Relaxed structures: Sr2Mn2O5

In Sr2Mn2O5, the spins of the Mn atoms were started parallel, alternating in sign from one plane of Mn to the next, or absent. The atoms, the lattice and the sizes of the moments relaxed in each state.

Sr2Mn2O5 (P4/mmm), spins ferromagnetic, relaxed in PBEsol (Quantum ESPRESSO):
{"group": "P4/mmm", "cell": {"a": 5.419, "c": 3.707}, "sites": [["Mn", "1a", 0, 0, 0], ["Mn", "1c", 0.5, 0.5, 0], ["O", "1b", 0, 0, 0.5], ["O", "4j", 0.2549, 0.2549, 0], ["Sr", "2e", 0, 0.5, 0.5]]}

Sr2Mn2O5 (P4/mmm), spins ferromagnetic, relaxed in LDA (VASP):
{"group": "P4/mmm", "cell": {"a": 5.365, "c": 3.675}, "sites": [["Mn", "1a", 0, 0, 0], ["Mn", "1c", 0.5, 0.5, 0], ["O", "1b", 0, 0, 0.5], ["O", "4j", 0.2544, 0.2544, 0], ["Sr", "2e", 0, 0.5, 0.5]]}

Sr2Mn2O5 (P4/mmm), spins ferromagnetic, relaxed in PBE (SIESTA):
{"group": "P4/mmm", "cell": {"a": 5.536, "c": 3.741}, "sites": [["Mn", "1a", 0, 0, 0], ["Mn", "1c", 0.5, 0.5, 0], ["O", "1b", 0, 0, 0.5], ["O", "4j", 0.2566, 0.2566, 0], ["Sr", "2e", 0, 0.5, 0.5]]}

Sr2Mn2O5 (P4/mmm), spins alternating (100) planes, relaxed in PBEsol (Quantum ESPRESSO):
{"group": "P4/mmm", "cell": {"a": 5.352, "c": 3.759}, "sites": [["Mn", "1a", 0, 0, 0], ["Mn", "1c", 0.5, 0.5, 0], ["O", "1b", 0, 0, 0.5], ["O", "4j", 0.2549, 0.2549, 0], ["Sr", "2e", 0, 0.5, 0.5]]}

Sr2Mn2O5 (P4/mmm), spins alternating (100) planes, relaxed in LDA (VASP):
{"group": "P4/mmm", "cell": {"a": 5.285, "c": 3.737}, "sites": [["Mn", "1a", 0, 0, 0], ["Mn", "1c", 0.5, 0.5, 0], ["O", "1b", 0, 0, 0.5], ["O", "4j", 0.2543, 0.2543, 0], ["Sr", "2e", 0, 0.5, 0.5]]}

Sr2Mn2O5 (P4/mmm), spins alternating (100) planes, relaxed in PBE (SIESTA):
{"group": "P4/mmm", "cell": {"a": 5.466, "c": 3.789}, "sites": [["Mn", "1a", 0, 0, 0], ["Mn", "1c", 0.5, 0.5, 0], ["O", "1b", 0, 0, 0.5], ["O", "4j", 0.2562, 0.2562, 0], ["Sr", "2e", 0, 0.5, 0.5]]}

Sr2Mn2O5 (P4/mmm), no spin, relaxed in PBEsol (Quantum ESPRESSO):
{"group": "P4/mmm", "cell": {"a": 5.219, "c": 3.814}, "sites": [["Mn", "1a", 0, 0, 0], ["Mn", "1c", 0.5, 0.5, 0], ["O", "1b", 0, 0, 0.5], ["O", "4j", 0.2552, 0.2552, 0], ["Sr", "2e", 0, 0.5, 0.5]]}

Sr2Mn2O5 (P4/mmm), no spin, relaxed in LDA (VASP):
{"group": "P4/mmm", "cell": {"a": 5.184, "c": 3.78}, "sites": [["Mn", "1a", 0, 0, 0], ["Mn", "1c", 0.5, 0.5, 0], ["O", "1b", 0, 0, 0.5], ["O", "4j", 0.255, 0.255, 0], ["Sr", "2e", 0, 0.5, 0.5]]}

Sr2Mn2O5 (P4/mmm), no spin, relaxed in PBE (SIESTA):
{"group": "P4/mmm", "cell": {"a": 5.342, "c": 3.814}, "sites": [["Mn", "1a", 0, 0, 0], ["Mn", "1c", 0.5, 0.5, 0], ["O", "1b", 0, 0, 0.5], ["O", "4j", 0.2566, 0.2566, 0], ["Sr", "2e", 0, 0.5, 0.5]]}
